Relaxed structures: BaPbZr2O6

One point defect at a time was put into BaPbZr2O6: O vacancy (6-fold site); O vacancy (2-fold site). The perfect cell has 30 atoms. Its lattice was held, and the atoms relaxed.

A neutral O vacancy (6-fold site) in BaPbZr2O6 (Pmm2), 30-atom cell, relaxed in PBEsol (Quantum ESPRESSO):
29
Lattice="4.1663 0 4.2019 0 8.325 0 -8.3326 0 4.2019" pbc="T T T"
Zr -2.089 2.079 1.839
Zr -2.089 6.246 1.839
O -1.821 4.163 1.942
O 0.018 1.863 1.953
O 0.018 6.462 1.953
O -2.243 0 2.118
Pb -4.241 4.163 3.631
Pb -0.394 4.163 3.883
Ba -4.207 0 4.008
Ba -0.041 0 3.99
O 2.05 1.88 4.028
O 2.05 6.445 4.028
O -6.263 1.883 4.074
O -1.962 2.278 4.07
O -1.962 6.047 4.07
O -6.263 6.442 4.074
O -1.894 0 6.015
O -4.18 1.87 6.135
Zr -2.155 2.075 6.128
Zr -6.297 2.198 6.094
Zr -6.297 6.127 6.094
Zr -2.155 6.25 6.128
O -4.18 6.455 6.135
O 0.011 2.289 6.281
O 0.011 6.036 6.281
O -5.851 4.163 6.488
O -2.175 4.163 6.485
Pb -4.095 4.163 8.135
Ba -4.213 0 8.189

A neutral O vacancy (2-fold site) in BaPbZr2O6 (Pmm2), 30-atom cell, relaxed in PBEsol (Quantum ESPRESSO):
29
Lattice="4.1663 0 4.2019 0 8.325 0 -8.3326 0 4.2019" pbc="T T T"
O -2.137 0 1.899
O -2.278 4.163 1.921
O 0.016 1.997 2.001
Zr -2.044 2.087 1.951
Zr -2.044 6.238 1.951
O 0.016 6.328 2.001
Pb -4.203 4.163 3.549
Pb 0.55 4.163 3.782
Ba -4.15 0 3.961
Ba 0.028 0 4.066
O -6.23 1.976 4.09
O -2.125 1.968 4.061
O 2.01 2.045 4.073
O -6.23 6.349 4.09
O 2.01 6.28 4.073
O -2.125 6.357 4.061
Zr -6.247 2.034 6.078
Zr -2.085 2.092 6.083
Zr -2.085 6.233 6.083
Zr -6.247 6.291 6.078
O -6.156 0 6.243
O -2.199 0 6.185
O -0.029 2.046 6.282
O -4.193 2.196 6.295
O -4.193 6.129 6.295
O -0.029 6.279 6.282
O -2.079 4.163 6.414
Pb -4.258 4.163 7.828
Ba -4.171 0 8.217
